Relaxed structures: ZrTe

In ZrTe, a fraction x of the Te atoms was replaced by S. Every composition used one cell of 8 atoms with 4 of these sites, and the atoms and the lattice relaxed.

ZrTe (Pnma), relaxed in r2SCAN+SOC (our DFT code):
{"group": "Pnma", "cell": {"a": 7.431, "b": 3.814, "c": 6.995}, "sites": [["Te", "4c", 0.2087, 0.25, 0.5753], ["Zr", "4c", 0.0076, 0.25, 0.1876]]}

ZrTe (Pnma), relaxed in LDA (CP2K):
{"group": "Pnma", "cell": {"a": 7.288, "b": 3.743, "c": 6.893}, "sites": [["Te", "4c", 0.208, 0.25, 0.5735], ["Zr", "4c", 0.0084, 0.25, 0.1896]]}

Zr4Te3S (Pm), relaxed in PBEsol (our DFT code):
{"group": "Pm", "cell": {"a": 6.699, "b": 3.645, "c": 7.285, "beta": 90.66}, "sites": [["S", "1a", 0.4226, 0, 0.2244], ["Te", "1a", 0.0784, 0, 0.7196], ["Te", "1b", 0.5704, 0.5, 0.7809], ["Te", "1b", 0.925, 0.5, 0.2877], ["Zr", "1a", 0.6843, 0, 0.4946], ["Zr", "1a", 0.7921, 0, 0.0107], ["Zr", "1b", 0.2162, 0.5, 0.0112], ["Zr", "1b", 0.3111, 0.5, 0.4709]]}

Zr4Te3S (Pm), relaxed in HSE06 (our DFT code):
{"group": "Pm", "cell": {"a": 6.846, "b": 3.679, "c": 7.247, "beta": 91.16}, "sites": [["S", "1a", 0.4161, 0, 0.2235], ["Te", "1a", 0.0811, 0, 0.7134], ["Te", "1b", 0.5701, 0.5, 0.7882], ["Te", "1b", 0.923, 0.5, 0.2919], ["Zr", "1a", 0.6794, 0, 0.4951], ["Zr", "1a", 0.8078, 0, 0.0053], ["Zr", "1b", 0.2073, 0.5, 0.0103], ["Zr", "1b", 0.3151, 0.5, 0.4724]]}

Zr2TeS (Pmc21), relaxed in PBEsol (our DFT code):
{"group": "Pmc2_1", "cell": {"a": 3.558, "b": 7.261, "c": 6.69}, "sites": [["S", "2b", 0.5, 0.3706, 0.7672], ["Te", "2a", 0, 0.1753, 0.2003], ["Zr", "2a", 0, 0.4558, 0.5006], ["Zr", "2b", 0.5, 0.0972, 0.5319]]}

Zr2TeS (Pmc21), relaxed in optB86b-vdW (VASP):
{"group": "Pmc2_1", "cell": {"a": 3.588, "b": 7.287, "c": 6.763}, "sites": [["S", "2b", 0.5, 0.3701, 0.7688], ["Te", "2a", 0, 0.1743, 0.1994], ["Zr", "2a", 0, 0.4544, 0.5012], ["Zr", "2b", 0.5, 0.0977, 0.5305]]}

Zr2TeS (Pmc21), relaxed in r2SCAN+SOC (our DFT code):
{"group": "Pmc2_1", "cell": {"a": 3.613, "b": 7.286, "c": 6.865}, "sites": [["S", "2b", 0.5, 0.3765, 0.7634], ["Te", "2a", 0, 0.1694, 0.2043], ["Zr", "2a", 0, 0.4551, 0.4989], ["Zr", "2b", 0.5, 0.1007, 0.5334]]}

Zr2TeS (Pmc21), relaxed in OFR2 (VASP):
{"group": "Pmc2_1", "cell": {"a": 3.582, "b": 7.23, "c": 6.792}, "sites": [["S", "2b", 0.5, 0.3725, 0.7669], ["Te", "2a", 0, 0.1722, 0.2018], ["Zr", "2a", 0, 0.4547, 0.5005], ["Zr", "2b", 0.5, 0.0982, 0.5308]]}

Zr2TeS (Pmc21), relaxed in HSE06 (our DFT code):
{"group": "Pmc2_1", "cell": {"a": 3.576, "b": 7.299, "c": 6.794}, "sites": [["S", "2b", 0.5, 0.3761, 0.7643], ["Te", "2a", 0, 0.1715, 0.2023], ["Zr", "2a", 0, 0.4541, 0.4985], ["Zr", "2b", 0.5, 0.1006, 0.5349]]}

Zr2TeS (Pmc21), relaxed in LDA (CP2K):
{"group": "Pmc2_1", "cell": {"a": 3.547, "b": 7.228, "c": 6.633}, "sites": [["S", "2b", 0.5, 0.373, 0.7659], ["Te", "2a", 0, 0.1741, 0.2], ["Zr", "2a", 0, 0.4568, 0.5004], ["Zr", "2b", 0.5, 0.0989, 0.5337]]}

Zr4TeS3 (Pmm2), relaxed in PBEsol (our DFT code):
{"group": "Pmm2", "cell": {"a": 3.455, "b": 7.225, "c": 5.985}, "sites": [["S", "1a", 0, 0, 0.4188], ["S", "1b", 0, 0.5, 0.0864], ["S", "1d", 0.5, 0.5, 0.5801], ["Te", "1c", 0.5, 0, 0.9151], ["Zr", "2g", 0, 0.2692, 0.7327], ["Zr", "2h", 0.5, 0.2577, 0.2671]]}

Zr4TeS3 (Pmm2), relaxed in HSE06 (our DFT code):
{"group": "Pmm2", "cell": {"a": 3.481, "b": 7.258, "c": 6.019}, "sites": [["S", "1a", 0, 0, 0.4179], ["S", "1b", 0, 0.5, 0.0866], ["S", "1d", 0.5, 0.5, 0.5804], ["Te", "1c", 0.5, 0, 0.9157], ["Zr", "2g", 0, 0.2677, 0.7305], ["Zr", "2h", 0.5, 0.2572, 0.2693]]}

ZrS (Cmcm), relaxed in r2SCAN (our DFT code):
{"group": "Cmcm", "cell": {"a": 3.405, "b": 5.895, "c": 7.065}, "sites": [["S", "4c", 0, 0.3333, 0.75], ["Zr", "4a", 0, 0, 0]]}

ZrS (started in Cmcm), relaxed in PBEsol (our DFT code):
{"group": "P6_3/mmc", "cell": {"a": 3.358, "c": 7.003}, "sites": [["S", "2c", "1/3", "2/3", 0.25], ["Zr", "2a", 0, 0, 0]]}

ZrS (Cmcm), relaxed in optB86b-vdW (VASP):
{"group": "Cmcm", "cell": {"a": 3.382, "b": 5.854, "c": 7.072}, "sites": [["S", "4c", 0, 0.3334, 0.75], ["Zr", "4a", 0, 0, 0]]}

ZrS (Cmcm), relaxed in r2SCAN+SOC (our DFT code):
{"group": "Cmcm", "cell": {"a": 3.404, "b": 5.893, "c": 7.066}, "sites": [["S", "4c", 0, 0.3334, 0.75], ["Zr", "4a", 0, 0, 0]]}

ZrS (Cmcm), relaxed in OFR2 (VASP):
{"group": "Cmcm", "cell": {"a": 3.377, "b": 5.845, "c": 7.052}, "sites": [["S", "4c", 0, 0.3334, 0.75], ["Zr", "4a", 0, 0, 0]]}

ZrS (Cmcm), relaxed in HSE06 (our DFT code):
{"group": "Cmcm", "cell": {"a": 3.38, "b": 5.832, "c": 7.048}, "sites": [["S", "4c", 0, 0.3338, 0.75], ["Zr", "4a", 0, 0, 0]]}

ZrS (Cmcm), relaxed in LDA (CP2K):
{"group": "Cmcm", "cell": {"a": 3.337, "b": 5.776, "c": 6.935}, "sites": [["S", "4c", 0, 0.3334, 0.75], ["Zr", "4a", 0, 0, 0]]}
